Relaxed structures: YSH

In YSH, every Y atom was replaced by La, Gd or Dy. Each began in the structure of YSH, and the atoms and the lattice relaxed within its symmetry.

YSH (P-6m2), relaxed in LDA (GPAW):
{"group": "P-6m2", "cell": {"a": 3.671, "c": 3.643}, "sites": [["H", "1a", 0, 0, 0], ["S", "1d", "1/3", "2/3", 0.5], ["Y", "1e", "2/3", "1/3", 0]]}

YSH (P-6m2), relaxed in SCAN+rVV10 (VASP):
{"group": "P-6m2", "cell": {"a": 3.732, "c": 3.734}, "sites": [["H", "1a", 0, 0, 0], ["S", "1d", "1/3", "2/3", 0.5], ["Y", "1e", "2/3", "1/3", 0]]}

LaSH (P-6m2), relaxed in PBEsol (VASP):
{"group": "P-6m2", "cell": {"a": 3.963, "c": 3.88}, "sites": [["H", "1a", 0, 0, 0], ["La", "1e", "2/3", "1/3", 0], ["S", "1d", "1/3", "2/3", 0.5]]}

LaSH (P-6m2), relaxed in LDA (GPAW):
{"group": "P-6m2", "cell": {"a": 3.942, "c": 3.85}, "sites": [["H", "1a", 0, 0, 0], ["La", "1e", "2/3", "1/3", 0], ["S", "1d", "1/3", "2/3", 0.5]]}

LaSH (P-6m2), relaxed in SCAN+rVV10 (VASP):
{"group": "P-6m2", "cell": {"a": 3.996, "c": 3.944}, "sites": [["H", "1a", 0, 0, 0], ["La", "1e", "2/3", "1/3", 0], ["S", "1d", "1/3", "2/3", 0.5]]}

GdSH (P-6m2), spin-polarized, relaxed in r2SCAN (VASP):
{"group": "P-6m2", "cell": {"a": 3.79, "c": 3.782}, "sites": [["Gd", "1e", "2/3", "1/3", 0], ["H", "1a", 0, 0, 0], ["S", "1d", "1/3", "2/3", 0.5]]}

GdSH (P-6m2), spin-polarized, relaxed in SCAN+rVV10 (VASP):
{"group": "P-6m2", "cell": {"a": 3.768, "c": 3.759}, "sites": [["Gd", "1e", "2/3", "1/3", 0], ["H", "1a", 0, 0, 0], ["S", "1d", "1/3", "2/3", 0.5]]}

DySH (P-6m2), spin-polarized, relaxed in r2SCAN (VASP):
{"group": "P-6m2", "cell": {"a": 3.732, "c": 3.738}, "sites": [["Dy", "1e", "2/3", "1/3", 0], ["H", "1a", 0, 0, 0], ["S", "1d", "1/3", "2/3", 0.5]]}

DySH (P-6m2), spin-polarized, relaxed in SCAN+rVV10 (VASP):
{"group": "P-6m2", "cell": {"a": 3.714, "c": 3.717}, "sites": [["Dy", "1e", "2/3", "1/3", 0], ["H", "1a", 0, 0, 0], ["S", "1d", "1/3", "2/3", 0.5]]}

LaSH (P-6m2), held on the lattice of YSH, relaxed in PBEsol (VASP):
{"group": "P-6m2", "cell": {"a": 3.702, "c": 3.68}, "sites": [["H", "1a", 0, 0, 0], ["La", "1e", "2/3", "1/3", 0], ["S", "1d", "1/3", "2/3", 0.5]]}

LaSH (P-6m2), held on the lattice of YSH, relaxed in r2SCAN (VASP):
{"group": "P-6m2", "cell": {"a": 3.744, "c": 3.747}, "sites": [["H", "1a", 0, 0, 0], ["La", "1e", "2/3", "1/3", 0], ["S", "1d", "1/3", "2/3", 0.5]]}

LaSH (P-6m2), held on the lattice of YSH, relaxed in SCAN+rVV10 (VASP):
{"group": "P-6m2", "cell": {"a": 3.732, "c": 3.734}, "sites": [["H", "1a", 0, 0, 0], ["La", "1e", "2/3", "1/3", 0], ["S", "1d", "1/3", "2/3", 0.5]]}
